Ca4Zr4S7O5 (P1)

Ca4Zr4S7O5 was derived from CaZrO3 (Pnma) by replacing 58.3% of the O by S in an ordered pattern.

VASP relaxed the cell in PBE, with PBE PAW potentials (O, S, Ca_sv, Zr_sv), a 520 eV cutoff, Gaussian smearing of 0.02 eV. That geometry also served for the hybrid HSE06@PBE (GPAW).

Computing times, on virtual CPUs of a shared server
Method | k-points | One run
PBE (VASP) | 4×3×4 | not given
r2SCAN (VASP) | 4×3×4 | not given
HSE06@PBE (GPAW) | 2×2×2 | 4.1 min on 8 CPUs
One run is the wall time to compute the 20-atom cell from scratch, at fixed geometry with those k-points, plus any analysis of its bands, orbitals and charges, which differs between methods.

An atom moved by 1.0 Å as the cell relaxed, so its bonds may not be those that it was built with. The formation energy's elemental references include the S8 molecule.

Triclinic, P1 (No. 1), with a = 6.198 Å, b = 6.928 Å, c = 9.260 Å, α = 88.3°, β = 88.8°, γ = 89.5°
S (0.257, 0.734, 0.578), (0.780, 0.772, 0.929), (0.643, 0.384, 0.451), (0.152, 0.122, 0.061), (0.548, 0.910, 0.258), (0.445, 0.137, 0.763), (0.057, 0.561, 0.248)
O (0.167, 0.180, 0.486), (0.697, 0.313, 0.029), (0.788, 0.932, 0.549), (0.307, 0.552, 0.939), (0.955, 0.388, 0.739)
Ca (0.010, 0.019, 0.729), (0.500, 0.540, 0.157), (0.554, 0.525, 0.752), (0.013, 0.940, 0.337)
Zr (0.555, 0.070, 0.014), (0.023, 0.453, 0.956), (0.036, 0.430, 0.513), (0.511, 0.038, 0.510)

At 0 K, the machine-learned potential SevenNet-l3i5 finds no imaginary vibration in a supercell of 80 atoms.

Property | PBE | HSE06@PBE
Band gap (eV) | 2.05 | 3.28
Formation energy (eV/atom) | −2.314 | n/a
Volume per atom (Å³) | 19.87 | n/a

In PBE the gap is indirect; the valence edge is mainly S p; the conduction edge is mainly Zr d.